Relaxed structures: Sn2Ge2SeTe3

In Sn2Ge2SeTe3, every Ge atom was replaced by Zn, Cd, Hg or Pb. Each began in the structure of Sn2Ge2SeTe3, and the atoms and the lattice relaxed within its symmetry.

Sn2Ge2SeTe3 (Cmmm), unstable to distortion according to a learned potential, relaxed in PBEsol (VASP):
{"group": "Cmmm", "cell": {"a": 8.49, "b": 12.111, "c": 4.249}, "sites": [["Ge", "4j", 0, 0.2519, 0.5], ["Se", "2c", 0, 0.5, 0.5], ["Sn", "4g", 0.236, 0.5, 0], ["Te", "2d", 0, 0, 0.5], ["Te", "4e", 0.25, 0.25, 0]]}

Sn2Zn2SeTe3 (Cmmm), unstable to distortion according to a learned potential, relaxed in PBEsol (VASP):
{"group": "Cmmm", "cell": {"a": 8.295, "b": 11.98, "c": 4.155}, "sites": [["Se", "2c", 0, 0.5, 0.5], ["Sn", "4g", 0.2357, 0.5, 0], ["Te", "2d", 0, 0, 0.5], ["Te", "4e", 0.25, 0.25, 0], ["Zn", "4j", 0, 0.2468, 0.5]]}

Sn2Cd2SeTe3 (Cmmm), unstable to distortion according to a learned potential, relaxed in PBEsol (VASP):
{"group": "Cmmm", "cell": {"a": 8.522, "b": 12.196, "c": 4.268}, "sites": [["Cd", "4j", 0, 0.2539, 0.5], ["Se", "2c", 0, 0.5, 0.5], ["Sn", "4g", 0.2385, 0.5, 0], ["Te", "2d", 0, 0, 0.5], ["Te", "4e", 0.25, 0.25, 0]]}

Sn2Hg2SeTe3 (Cmmm), unstable to distortion according to a learned potential, relaxed in PBEsol (VASP):
{"group": "Cmmm", "cell": {"a": 8.504, "b": 12.298, "c": 4.249}, "sites": [["Hg", "4j", 0, 0.2512, 0.5], ["Se", "2c", 0, 0.5, 0.5], ["Sn", "4g", 0.2373, 0.5, 0], ["Te", "2d", 0, 0, 0.5], ["Te", "4e", 0.25, 0.25, 0]]}

Sn2Pb2SeTe3 (Cmmm), unstable to distortion according to a learned potential, relaxed in PBEsol (VASP):
{"group": "Cmmm", "cell": {"a": 8.896, "b": 12.558, "c": 4.454}, "sites": [["Pb", "4j", 0, 0.2567, 0.5], ["Se", "2c", 0, 0.5, 0.5], ["Sn", "4g", 0.2395, 0.5, 0], ["Te", "2d", 0, 0, 0.5], ["Te", "4e", 0.25, 0.25, 0]]}

Sn2Cd2SeTe3 (Cmmm), held on the lattice of Sn2Ge2SeTe3, relaxed in r2SCAN (VASP):
{"group": "Cmmm", "cell": {"a": 8.592, "b": 12.266, "c": 4.291}, "sites": [["Cd", "4j", 0, 0.2538, 0.5], ["Se", "2c", 0, 0.5, 0.5], ["Sn", "4g", 0.239, 0.5, 0], ["Te", "2d", 0, 0, 0.5], ["Te", "4e", 0.25, 0.25, 0]]}

Sn2Cd2SeTe3 (Cmmm), held on the lattice of Sn2Ge2SeTe3, relaxed in PBEsol (VASP):
{"group": "Cmmm", "cell": {"a": 8.494, "b": 12.118, "c": 4.244}, "sites": [["Cd", "4j", 0, 0.2539, 0.5], ["Se", "2c", 0, 0.5, 0.5], ["Sn", "4g", 0.2384, 0.5, 0], ["Te", "2d", 0, 0, 0.5], ["Te", "4e", 0.25, 0.25, 0]]}
